Computed properties of Hf2MnIn (P4/mmm)

The starting structure is a calculated one from the Alexandria database (agm001153332).

Structure relaxed by r2SCAN in the program VASP. Also run on that structure: the hybrid M06-SX (VASP). Relaxed separately: PBEsol (VASP) and the machine-learned potential PET-OMat-S.

Computing times, on virtual CPUs of a shared Intel Xeon server
Method | k-points | One run
r2SCAN (VASP) | 11×11×5 | not given
r2SCAN (GPAW) | 11×11×5 | 2.6 min on 2 CPUs
PBEsol (VASP) | 11×11×5 | not given
r2SCAN+SOC (VASP) | 11×11×5 | not given
SCAN (GPAW) | 11×11×5 | 2.9 min on 2 CPUs
HSE06 (VASP) | 6×6×3 | not given
M06-SX (VASP) | 12×12×6 | not given
RPA@PBEsol (VASP) | n/a | not given
PET-OMat-S | n/a | under 1 s on 1 CPU
PBEsol+DMFT (w2dynamics) | 16×16×8 | not given
One run is the wall time to compute the 4-atom cell from scratch, at fixed geometry with those k-points, plus any analysis of its bands, orbitals and charges, which differs between methods. M06-SX (VASP) takes its exact exchange from every second k-point along each axis. The RPA's time for a cell covers about twenty starts of its program, on the primitive cell and several k-meshes, which count as one run. DMFT's k-points and times are for primitive cells, which can have fewer atoms, and one run covers its bands and all the iterations of its loop.

The properties listed below are for a state with no moment on Mn. The formation energy's elemental references include antiferromagnetic fcc Mn. M06-SX tends to make a metal's bands too wide and its moments too large, so a GGA is often nearer to measurement. M06-SX is a screened hybrid meta-GGA of the Minnesota family, meant for both molecules and solids. The density of states is a broadened average over interpolated bands, and can be 20% or more from the value at the Fermi level itself.

data_Hf2MnIn
_symmetry_space_group_name_H-M 'P4/mmm'
_symmetry_Int_Tables_number 123
_cell_length_a 3.211
_cell_length_b 3.211
_cell_length_c 7.154
_cell_angle_alpha 90
_cell_angle_beta 90
_cell_angle_gamma 90
loop_
_atom_site_label
_atom_site_fract_x
_atom_site_fract_y
_atom_site_fract_z
Mn1 0.5 0.5 0
In1 0.5 0.5 0.5
Hf1 0 0 0.2099

Property | Method and value
Formation energy (eV/atom) | r2SCAN gives −0.152, PBEsol gives −0.233, PET-OMat-S gives −0.192
Volume per atom (Å³) | r2SCAN gives 18.44, PBEsol gives 18.15, PET-OMat-S gives 18.91
Bulk modulus (GPa) | r2SCAN gives 134, PBEsol gives 123, PET-OMat-S gives 109
Density of states at E_F (states/eV per atom) | r2SCAN gives 0.32, M06-SX gives 0.20, PBEsol gives 0.46
Shear modulus (GPa) | r2SCAN gives 59, PBEsol gives 49, PET-OMat-S gives 39
Debye temperature from elasticity (K) | r2SCAN gives 282, PBEsol gives 257, PET-OMat-S gives 229

It has no band gap in r2SCAN, and the states at the Fermi level are mainly Hf d and Mn d. It has none in M06-SX either. Dynamical mean-field theory (PBEsol+DMFT in w2dynamics; U = 6 eV and J = 0.76 eV on Mn d) describes the paramagnet at 600 K. Such results depend on U and J. The paramagnet is a Fermi liquid. It has a mass enhancement of 1.1 and no large unscreened d moment.

At 0 K, PBEsol finds no imaginary vibration at the zone centre. The RPA's numerical error is about 5 meV per atom in a crystal with a clear gap and 15 in one without (40 in a magnetic metal), or at times three times that, so it doesn't resolve smaller differences. Its formation energies count from magnetic elements whose own energies can be 0.1 to 0.2 eV per atom off. In RPA@PBEsol (VASP), at the r2SCAN geometry and so with some strain energy, this crystal's formation energy from the elements is −0.202 eV/atom.